Relaxed structures: Ti8Co3Cu5

In Ti8Co3Cu5, every Co atom was replaced by Ru or Ir. Each began in the structure of Ti8Co3Cu5, and the atoms and the lattice relaxed within its symmetry.

Ti8Co3Cu5 (P4mm), spin-polarized, relaxed in PBEsol:
{"group": "P4mm", "cell": {"a": 4.278, "c": 11.737}, "sites": [["Co", "1a", 0, 0, 0.0637], ["Co", "1b", 0.5, 0.5, 0.0632], ["Co", "1b", 0.5, 0.5, 0.5667], ["Cu", "1a", 0, 0, 0.5507], ["Cu", "2c", 0, 0.5, 0.4441], ["Cu", "2c", 0, 0.5, 0.946], ["Ti", "1a", 0, 0, 0.3187], ["Ti", "1a", 0, 0, 0.8248], ["Ti", "1b", 0.5, 0.5, 0.3207], ["Ti", "1b", 0.5, 0.5, 0.8226], ["Ti", "2c", 0, 0.5, 0.1704], ["Ti", "2c", 0, 0.5, 0.6739]]}

Ti8Co3Cu5 (P4mm), spin-polarized, relaxed in HSE06 (doubtful):
{"group": "P4mm", "cell": {"a": 4.375, "c": 11.979}, "sites": [["Co", "1a", 0, 0, 0.058], ["Co", "1b", 0.5, 0.5, 0.0575], ["Co", "1b", 0.5, 0.5, 0.5566], ["Cu", "1a", 0, 0, 0.5552], ["Cu", "2c", 0, 0.5, 0.4457], ["Cu", "2c", 0, 0.5, 0.9455], ["Ti", "1a", 0, 0, 0.3225], ["Ti", "1a", 0, 0, 0.8207], ["Ti", "1b", 0.5, 0.5, 0.3205], ["Ti", "1b", 0.5, 0.5, 0.8203], ["Ti", "2c", 0, 0.5, 0.1752], ["Ti", "2c", 0, 0.5, 0.6779]]}

Ti8Ru3Cu5 (P4mm), relaxed in PBEsol:
{"group": "P4mm", "cell": {"a": 4.393, "c": 11.645}, "sites": [["Cu", "1a", 0, 0, 0.5525], ["Cu", "2c", 0, 0.5, 0.4389], ["Cu", "2c", 0, 0.5, 0.9381], ["Ru", "1a", 0, 0, 0.066], ["Ru", "1b", 0.5, 0.5, 0.0657], ["Ru", "1b", 0.5, 0.5, 0.5644], ["Ti", "1a", 0, 0, 0.3205], ["Ti", "1a", 0, 0, 0.8257], ["Ti", "1b", 0.5, 0.5, 0.3215], ["Ti", "1b", 0.5, 0.5, 0.8225], ["Ti", "2c", 0, 0.5, 0.1774], ["Ti", "2c", 0, 0.5, 0.6762]]}

Ti8Ru3Cu5 (P4mm), relaxed in HSE06:
{"group": "P4mm", "cell": {"a": 4.385, "c": 12.023}, "sites": [["Cu", "1a", 0, 0, 0.5512], ["Cu", "2c", 0, 0.5, 0.4401], ["Cu", "2c", 0, 0.5, 0.9414], ["Ru", "1a", 0, 0, 0.0685], ["Ru", "1b", 0.5, 0.5, 0.0677], ["Ru", "1b", 0.5, 0.5, 0.5659], ["Ti", "1a", 0, 0, 0.32], ["Ti", "1a", 0, 0, 0.8239], ["Ti", "1b", 0.5, 0.5, 0.3201], ["Ti", "1b", 0.5, 0.5, 0.8211], ["Ti", "2c", 0, 0.5, 0.175], ["Ti", "2c", 0, 0.5, 0.6744]]}

Ti8Ir3Cu5 (P4mm), relaxed in PBEsol:
{"group": "P4mm", "cell": {"a": 4.393, "c": 11.776}, "sites": [["Cu", "1a", 0, 0, 0.5521], ["Cu", "2c", 0, 0.5, 0.4401], ["Cu", "2c", 0, 0.5, 0.936], ["Ir", "1a", 0, 0, 0.063], ["Ir", "1b", 0.5, 0.5, 0.0625], ["Ir", "1b", 0.5, 0.5, 0.5658], ["Ti", "1a", 0, 0, 0.3222], ["Ti", "1a", 0, 0, 0.8236], ["Ti", "1b", 0.5, 0.5, 0.3247], ["Ti", "1b", 0.5, 0.5, 0.8227], ["Ti", "2c", 0, 0.5, 0.1785], ["Ti", "2c", 0, 0.5, 0.6772]]}

Ti8Ir3Cu5 (P4mm), relaxed in HSE06:
{"group": "P4mm", "cell": {"a": 4.404, "c": 12.012}, "sites": [["Cu", "1a", 0, 0, 0.5517], ["Cu", "2c", 0, 0.5, 0.441], ["Cu", "2c", 0, 0.5, 0.9375], ["Ir", "1a", 0, 0, 0.0631], ["Ir", "1b", 0.5, 0.5, 0.0627], ["Ir", "1b", 0.5, 0.5, 0.5674], ["Ti", "1a", 0, 0, 0.3211], ["Ti", "1a", 0, 0, 0.8246], ["Ti", "1b", 0.5, 0.5, 0.3236], ["Ti", "1b", 0.5, 0.5, 0.8233], ["Ti", "2c", 0, 0.5, 0.1755], ["Ti", "2c", 0, 0.5, 0.6773]]}

Ti8Ir3Cu5 (P4mm), held on the lattice of Ti8Co3Cu5, relaxed in r2SCAN:
{"group": "P4mm", "cell": {"a": 4.324, "c": 11.908}, "sites": [["Cu", "1a", 0, 0, 0.5514], ["Cu", "2c", 0, 0.5, 0.4407], ["Cu", "2c", 0, 0.5, 0.9357], ["Ir", "1a", 0, 0, 0.0627], ["Ir", "1b", 0.5, 0.5, 0.0625], ["Ir", "1b", 0.5, 0.5, 0.565], ["Ti", "1a", 0, 0, 0.3229], ["Ti", "1a", 0, 0, 0.8226], ["Ti", "1b", 0.5, 0.5, 0.3244], ["Ti", "1b", 0.5, 0.5, 0.8218], ["Ti", "2c", 0, 0.5, 0.1796], ["Ti", "2c", 0, 0.5, 0.6774]]}

Ti8Ir3Cu5 (P4mm), held on the lattice of Ti8Co3Cu5, relaxed in PBEsol:
{"group": "P4mm", "cell": {"a": 4.278, "c": 11.737}, "sites": [["Cu", "1a", 0, 0, 0.5522], ["Cu", "2c", 0, 0.5, 0.4401], ["Cu", "2c", 0, 0.5, 0.935], ["Ir", "1a", 0, 0, 0.0629], ["Ir", "1b", 0.5, 0.5, 0.0626], ["Ir", "1b", 0.5, 0.5, 0.5645], ["Ti", "1a", 0, 0, 0.3222], ["Ti", "1a", 0, 0, 0.8217], ["Ti", "1b", 0.5, 0.5, 0.3237], ["Ti", "1b", 0.5, 0.5, 0.8209], ["Ti", "2c", 0, 0.5, 0.1813], ["Ti", "2c", 0, 0.5, 0.6782]]}

Ti8Ir3Cu5 (P4mm), held on the lattice of Ti8Co3Cu5, relaxed in HSE06:
{"group": "P4mm", "cell": {"a": 4.375, "c": 11.978}, "sites": [["Cu", "1a", 0, 0, 0.5517], ["Cu", "2c", 0, 0.5, 0.4409], ["Cu", "2c", 0, 0.5, 0.9373], ["Ir", "1a", 0, 0, 0.0631], ["Ir", "1b", 0.5, 0.5, 0.0628], ["Ir", "1b", 0.5, 0.5, 0.5669], ["Ti", "1a", 0, 0, 0.3212], ["Ti", "1a", 0, 0, 0.8241], ["Ti", "1b", 0.5, 0.5, 0.3233], ["Ti", "1b", 0.5, 0.5, 0.8229], ["Ti", "2c", 0, 0.5, 0.1763], ["Ti", "2c", 0, 0.5, 0.6775]]}
